Relaxed structures: In2TeSe

In In2TeSe, every In atom was replaced by Al or Ga. Each began in the structure of In2TeSe, and the atoms and the lattice relaxed within its symmetry.

In2TeSe (R3m), relaxed in PBE+D3 (SIESTA):
{"group": "R3m", "cell": {"a": 4.254, "c": 51.162}, "sites": [["In", "3a", 0, 0, 0.0508], ["In", "3a", 0, 0, 0.5053], ["In", "3a", 0, 0, 0.56], ["In", "3a", 0, 0, 0.9961], ["Se", "3a", 0, 0, 0.3062], ["Se", "3a", 0, 0, 0.9165], ["Te", "3a", 0, 0, 0.4127], ["Te", "3a", 0, 0, 0.8101]]}

Al2TeSe (R3m), relaxed in PBE+D3(BJ) (VASP):
{"group": "R3m", "cell": {"a": 3.902, "c": 49.815}, "sites": [["Al", "3a", 0, 0, 0.0016], ["Al", "3a", 0, 0, 0.4423], ["Al", "3a", 0, 0, 0.4936], ["Al", "3a", 0, 0, 0.9503], ["Se", "3a", 0, 0, 0.0871], ["Se", "3a", 0, 0, 0.6901], ["Te", "3a", 0, 0, 0.1877], ["Te", "3a", 0, 0, 0.5896]]}

Al2TeSe (R3m), relaxed in PBE+D3 (SIESTA):
{"group": "R3m", "cell": {"a": 3.954, "c": 50.714}, "sites": [["Al", "3a", 0, 0, 0.0489], ["Al", "3a", 0, 0, 0.5072], ["Al", "3a", 0, 0, 0.5577], ["Al", "3a", 0, 0, 0.9984], ["Se", "3a", 0, 0, 0.3103], ["Se", "3a", 0, 0, 0.9125], ["Te", "3a", 0, 0, 0.409], ["Te", "3a", 0, 0, 0.8138]]}

Ga2TeSe (R3m), relaxed in PBE+D3(BJ) (VASP):
{"group": "R3m", "cell": {"a": 3.936, "c": 48.394}, "sites": [["Ga", "3a", 0, 0, 0.0011], ["Ga", "3a", 0, 0, 0.4428], ["Ga", "3a", 0, 0, 0.4933], ["Ga", "3a", 0, 0, 0.9506], ["Se", "3a", 0, 0, 0.0867], ["Se", "3a", 0, 0, 0.6905], ["Te", "3a", 0, 0, 0.1878], ["Te", "3a", 0, 0, 0.5895]]}
